Relaxed structures: Ti4InAlC2

One point defect at a time was put into strained Ti4InAlC2: Al vacancy; Ti-on-In antisite. The perfect cell has 32 atoms. Its lattice was held, and the atoms relaxed.

Ti4InAlC2 (P-6m2), under -1.5% of biaxial strain in the (0001) plane, relaxed in PBEsol (GPAW):
{"group": "P-6m2", "cell": {"a": 3.029, "c": 13.913}, "sites": [["Al", "1b", 0, 0, 0.5], ["C", "2i", "2/3", "1/3", 0.2546], ["In", "1c", "1/3", "2/3", 0], ["Ti", "2g", 0, 0, 0.1739], ["Ti", "2h", "1/3", "2/3", 0.3371]]}

A neutral Al vacancy in Ti4InAlC2 (P-6m2), under -1.5% of biaxial strain in the (0001) plane, 32-atom cell, relaxed in PBEsol (GPAW):
{"group": "P-6m2", "cell": {"a": 6.057, "c": 13.913}, "sites": [["Al", "3k", 0.3309, 0.1654, 0.5], ["C", "2i", "2/3", "1/3", 0.2554], ["C", "6n", 0.1668, 0.3337, 0.2565], ["In", "1a", 0, 0, 0], ["In", "3j", 0.5, 0, 0], ["Ti", "2g", 0, 0, 0.3384], ["Ti", "2h", "1/3", "2/3", 0.1755], ["Ti", "6n", 0.3322, 0.1661, 0.1749], ["Ti", "6n", 0.502, 0.0041, 0.3379]]}

A neutral Ti-on-In antisite in Ti4InAlC2 (P-6m2), under -1.5% of biaxial strain in the (0001) plane, 32-atom cell, relaxed in PBEsol (GPAW):
{"group": "P-6m2", "cell": {"a": 6.057, "c": 13.913}, "sites": [["Al", "1d", "1/3", "2/3", 0.5], ["Al", "3k", 0.3335, 0.1668, 0.5], ["C", "2i", "2/3", "1/3", 0.2543], ["C", "6n", 0.1665, 0.333, 0.2556], ["In", "3j", 0.5016, 0.0032, 0], ["Ti", "1a", 0, 0, 0], ["Ti", "2g", 0, 0, 0.3385], ["Ti", "2h", "1/3", "2/3", 0.1721], ["Ti", "6n", 0.3304, 0.1652, 0.1736], ["Ti", "6n", 0.5001, 0.0001, 0.3371]]}
